Relaxed structures: SrF2

Biaxial strain was applied to SrF2 in the (110) plane. Positive strain is tensile. The atoms and the rest of the lattice relaxed, so that the only stress is the imposed one.

SrF2 (Fm-3m), -0.5% biaxial strain in the (110) plane, relaxed in PBEsol:
{"group": "Immm", "cell": {"a": 4.051, "b": 4.089, "c": 5.729}, "sites": [["F", "4j", 0, 0.5, 0.2491], ["Sr", "2a", 0, 0, 0]]}

SrF2 (Fm-3m), +0.5% biaxial strain in the (110) plane, relaxed in PBEsol:
{"group": "Immm", "cell": {"a": 4.054, "b": 4.092, "c": 5.787}, "sites": [["F", "4j", 0, 0.5, 0.2492], ["Sr", "2a", 0, 0, 0]]}

SrF2 (Fm-3m), +1% biaxial strain in the (110) plane, relaxed in PBEsol:
{"group": "Immm", "cell": {"a": 4.037, "b": 4.112, "c": 5.815}, "sites": [["F", "4j", 0, 0.5, 0.2484], ["Sr", "2a", 0, 0, 0]]}

SrF2 (Fm-3m), +1% biaxial strain in the (110) plane, other dimensions held, relaxed in PBEsol:
{"group": "Immm", "cell": {"a": 4.071, "b": 4.112, "c": 5.815}, "sites": [["F", "4j", 0, 0.5, 0.2492], ["Sr", "2a", 0, 0, 0]]}
